Relaxed structures: Fe2CuAl3

The outermost plane of Cu on both faces of a (110) film of Fe2CuAl3 was replaced by Mn, Ag or Au. The film has 24 atoms in its cell. They relaxed, at the in-plane lattice that an earlier step gave it.

A (110) film of Fe2CuAl3, about 8 Å thick, spin-polarized, relaxed in PBEsol:
24
Lattice="8.4758 0 0 0 4.0996 0 0 0 19.1496" pbc="T T F"
Al 1.491 0 6.356
Al 4.238 0 6.438
Al 6.985 0 6.356
Cu 0 2.05 6.453
Fe 2.922 2.05 6.567
Fe 5.553 2.05 6.567
Cu 0 0 8.484
Fe 2.792 0 8.499
Fe 5.684 0 8.499
Al 1.499 2.05 8.565
Al 6.977 2.05 8.565
Al 4.238 2.05 8.66
Al 4.238 0 10.489
Al 1.499 0 10.584
Al 6.977 0 10.584
Cu 0 2.05 10.665
Fe 2.792 2.05 10.651
Fe 5.684 2.05 10.651
Fe 2.922 0 12.582
Fe 5.553 0 12.582
Cu 0 0 12.697
Al 4.238 2.05 12.711
Al 1.491 2.05 12.793
Al 6.985 2.05 12.793

A (110) film of Fe2CuAl3, about 8 Å thick, spin-polarized, relaxed in r2SCAN (doubtful):
24
Lattice="8.4758 0 0 0 4.0996 0 0 0 19.1496" pbc="T T F"
Al 4.238 0 5.935
Al 1.421 0 6.113
Al 7.055 0 6.113
Cu 0 2.05 6.432
Fe 2.951 2.05 6.626
Fe 5.525 2.05 6.626
Fe 2.826 0 8.183
Fe 5.65 0 8.183
Cu 0 0 8.32
Al 1.432 2.05 8.653
Al 7.044 2.05 8.653
Al 4.238 2.05 8.772
Al 4.238 0 10.378
Al 1.432 0 10.497
Al 7.044 0 10.497
Cu 0 2.05 10.83
Fe 2.826 2.05 10.966
Fe 5.65 2.05 10.966
Fe 2.951 0 12.524
Fe 5.525 0 12.524
Cu 0 0 12.717
Al 1.421 2.05 13.037
Al 7.055 2.05 13.037
Al 4.238 2.05 13.215

A (110) film of Fe2CuAl3, about 8 Å thick, with Mn for the outermost Cu, spin-polarized, relaxed in PBEsol:
24
Lattice="8.4758 0 0 0 4.0996 0 0 0 19.4427" pbc="T T F"
Al 1.537 0 6.328
Al 6.939 0 6.328
Al 4.238 0 6.486
Mn 0 2.05 6.652
Fe 2.858 2.05 6.803
Fe 5.617 2.05 6.803
Cu 0 0 8.388
Fe 2.795 0 8.582
Fe 5.681 0 8.582
Al 1.435 2.05 8.799
Al 4.238 2.05 8.835
Al 7.041 2.05 8.799
Al 1.435 0 10.644
Al 4.238 0 10.608
Al 7.041 0 10.644
Fe 2.795 2.05 10.86
Fe 5.681 2.05 10.86
Cu 0 2.05 11.055
Fe 2.858 0 12.64
Fe 5.617 0 12.64
Mn 0 0 12.79
Al 4.238 2.05 12.957
Al 1.537 2.05 13.115
Al 6.939 2.05 13.115

A (110) film of Fe2CuAl3, about 8 Å thick, with Mn for the outermost Cu, spin-polarized, relaxed in r2SCAN (doubtful):
24
Lattice="8.4758 0 0 0 4.0996 0 0 0 19.4427" pbc="T T F"
Al 1.515 0 6.109
Al 4.238 0 6.079
Al 6.961 0 6.109
Mn 0 2.05 6.592
Fe 2.901 2.05 6.727
Fe 5.575 2.05 6.727
Cu 0 0 8.324
Fe 2.842 0 8.337
Fe 5.634 0 8.337
Al 1.422 2.05 8.833
Al 7.054 2.05 8.833
Al 4.238 2.05 8.895
Al 4.238 0 10.547
Al 1.422 0 10.61
Al 7.054 0 10.61
Cu 0 2.05 11.119
Fe 2.842 2.05 11.106
Fe 5.634 2.05 11.106
Fe 2.901 0 12.715
Fe 5.575 0 12.715
Mn 0 0 12.851
Al 1.515 2.05 13.334
Al 6.961 2.05 13.334
Al 4.238 2.05 13.363

A (110) film of Fe2CuAl3, about 8 Å thick, with Ag for the outermost Cu, spin-polarized, relaxed in PBEsol:
24
Lattice="8.4758 0 0 0 4.0996 0 0 0 19.4427" pbc="T T F"
Ag 0 2.05 6.135
Al 1.554 0 6.522
Al 6.921 0 6.522
Al 4.238 0 6.606
Fe 2.964 2.05 6.69
Fe 5.511 2.05 6.69
Cu 0 0 8.741
Fe 2.778 0 8.659
Fe 5.698 0 8.659
Al 1.497 2.05 8.66
Al 6.978 2.05 8.66
Al 4.238 2.05 8.806
Al 4.238 0 10.637
Cu 0 2.05 10.702
Al 1.497 0 10.783
Al 6.978 0 10.783
Fe 2.778 2.05 10.784
Fe 5.698 2.05 10.784
Fe 2.964 0 12.753
Fe 5.511 0 12.753
Al 4.238 2.05 12.837
Al 1.554 2.05 12.92
Al 6.921 2.05 12.92
Ag 0 0 13.308

A (110) film of Fe2CuAl3, about 8 Å thick, with Ag for the outermost Cu, spin-polarized, relaxed in r2SCAN (doubtful):
24
Lattice="8.4758 0 0 0 4.0996 0 0 0 19.4427" pbc="T T F"
Ag 0 2.05 5.718
Al 4.238 0 6.053
Al 1.456 0 6.305
Al 7.019 0 6.305
Fe 2.987 2.05 6.753
Fe 5.489 2.05 6.753
Fe 2.821 0 8.324
Fe 5.655 0 8.324
Cu 0 0 8.629
Al 1.438 2.05 8.738
Al 7.038 2.05 8.738
Al 4.238 2.05 8.921
Al 4.238 0 10.521
Al 1.438 0 10.705
Al 7.038 0 10.705
Cu 0 2.05 10.814
Fe 2.821 2.05 11.119
Fe 5.655 2.05 11.119
Fe 2.987 0 12.69
Fe 5.489 0 12.69
Al 1.456 2.05 13.138
Al 7.019 2.05 13.138
Al 4.238 2.05 13.39
Ag 0 0 13.724

A (110) film of Fe2CuAl3, about 8 Å thick, with Au for the outermost Cu, spin-polarized, relaxed in PBEsol:
24
Lattice="8.4758 0 0 0 4.0996 0 0 0 19.4427" pbc="T T F"
Au 0 2.05 6.321
Al 1.552 0 6.492
Al 6.923 0 6.492
Al 4.238 0 6.583
Fe 2.961 2.05 6.699
Fe 5.515 2.05 6.699
Fe 2.788 0 8.647
Fe 5.688 0 8.647
Cu 0 0 8.72
Al 1.51 2.05 8.686
Al 6.965 2.05 8.686
Al 4.238 2.05 8.809
Al 4.238 0 10.634
Cu 0 2.05 10.723
Al 1.51 0 10.757
Al 6.965 0 10.757
Fe 2.788 2.05 10.796
Fe 5.688 2.05 10.796
Fe 2.961 0 12.744
Fe 5.515 0 12.744
Al 4.238 2.05 12.859
Al 1.552 2.05 12.951
Al 6.923 2.05 12.951
Au 0 0 13.121

A (110) film of Fe2CuAl3, about 8 Å thick, with Au for the outermost Cu, spin-polarized, relaxed in r2SCAN:
24
Lattice="8.4758 0 0 0 4.0996 0 0 0 19.4427" pbc="T T F"
Au 0 2.05 6.13
Fe 2.899 2.05 6.521
Fe 5.577 2.05 6.521
Al 1.469 0 6.562
Al 7.007 0 6.562
Al 4.238 0 6.747
Al 1.503 2.05 8.612
Al 6.973 2.05 8.612
Fe 2.755 0 8.683
Fe 5.72 0 8.683
Cu 0 0 8.812
Al 4.238 2.05 8.787
Cu 0 2.05 10.63
Al 4.238 0 10.656
Al 1.503 0 10.83
Al 6.973 0 10.83
Fe 2.755 2.05 10.76
Fe 5.72 2.05 10.76
Al 4.238 2.05 12.696
Fe 2.899 0 12.922
Fe 5.577 0 12.922
Al 1.469 2.05 12.88
Al 7.007 2.05 12.88
Au 0 0 13.313
